Relaxed structures: ZnTe

In ZnTe, every Zn atom was replaced by Mg, Cd or Hg. Each began in the structure of ZnTe, and the atoms and the lattice relaxed within its symmetry.

ZnTe (P-3m1), relaxed in rev-vdW-DF2 (VASP):
{"group": "P-3m1", "cell": {"a": 4.296, "c": 7.14}, "sites": [["Te", "2d", "1/3", "2/3", 0.734], ["Zn", "2d", "1/3", "2/3", 0.1283]]}

ZnTe (P-3m1), relaxed in HSE06+D3(BJ) (VASP):
{"group": "P-3m1", "cell": {"a": 4.229, "c": 6.881}, "sites": [["Te", "2d", "1/3", "2/3", 0.7283], ["Zn", "2d", "1/3", "2/3", 0.1304]]}

ZnTe (P-3m1), relaxed in LDA (SIESTA):
{"group": "P-3m1", "cell": {"a": 4.152, "c": 6.752}, "sites": [["Te", "2d", "1/3", "2/3", 0.7219], ["Zn", "2d", "1/3", "2/3", 0.1205]]}

MgTe (P-3m1), relaxed in HSE06+D3(BJ) (VASP):
{"group": "P-3m1", "cell": {"a": 4.59, "c": 6.72}, "sites": [["Mg", "2d", "1/3", "2/3", 0.1595], ["Te", "2d", "1/3", "2/3", 0.7327]]}

MgTe (P-3m1), relaxed in LDA (SIESTA):
{"group": "P-3m1", "cell": {"a": 4.612, "c": 6.698}, "sites": [["Mg", "2d", "1/3", "2/3", 0.157], ["Te", "2d", "1/3", "2/3", 0.7272]]}

CdTe (P-3m1), relaxed in rev-vdW-DF2 (VASP) (doubtful):
{"group": "P-3m1", "cell": {"a": 4.627, "c": 7.28}, "sites": [["Cd", "2d", "1/3", "2/3", 0.1401], ["Te", "2d", "1/3", "2/3", 0.7225]]}

CdTe (P-3m1), relaxed in r2SCAN+D3(BJ) (VASP):
{"group": "P-3m1", "cell": {"a": 4.627, "c": 7.252}, "sites": [["Cd", "2d", "1/3", "2/3", 0.144], ["Te", "2d", "1/3", "2/3", 0.7274]]}

CdTe (P-3m1), relaxed in HSE06+D3(BJ) (VASP):
{"group": "P-3m1", "cell": {"a": 4.561, "c": 7.031}, "sites": [["Cd", "2d", "1/3", "2/3", 0.1447], ["Te", "2d", "1/3", "2/3", 0.7188]]}

CdTe (P-3m1), relaxed in LDA (SIESTA):
{"group": "P-3m1", "cell": {"a": 4.472, "c": 6.934}, "sites": [["Cd", "2d", "1/3", "2/3", 0.1342], ["Te", "2d", "1/3", "2/3", 0.7102]]}

HgTe (P-3m1), unstable to distortion according to a learned potential, relaxed in rev-vdW-DF2 (VASP) (doubtful):
{"group": "P-3m1", "cell": {"a": 4.66, "c": 7.305}, "sites": [["Hg", "2d", "1/3", "2/3", 0.1549], ["Te", "2d", "1/3", "2/3", 0.7172]]}

HgTe (P-3m1), unstable to distortion according to a learned potential, relaxed in r2SCAN+D3(BJ) (VASP):
{"group": "P-3m1", "cell": {"a": 4.646, "c": 7.332}, "sites": [["Hg", "2d", "1/3", "2/3", 0.1633], ["Te", "2d", "1/3", "2/3", 0.7237]]}

HgTe (P-3m1), unstable to distortion according to a learned potential, relaxed in HSE06+D3(BJ) (VASP):
{"group": "P-3m1", "cell": {"a": 4.548, "c": 7.109}, "sites": [["Hg", "2d", "1/3", "2/3", 0.1538], ["Te", "2d", "1/3", "2/3", 0.7143]]}

HgTe (P-3m1), unstable to distortion according to a learned potential, relaxed in LDA (SIESTA):
{"group": "P-3m1", "cell": {"a": 4.567, "c": 6.703}, "sites": [["Hg", "2d", "1/3", "2/3", 0.1631], ["Te", "2d", "1/3", "2/3", 0.7093]]}
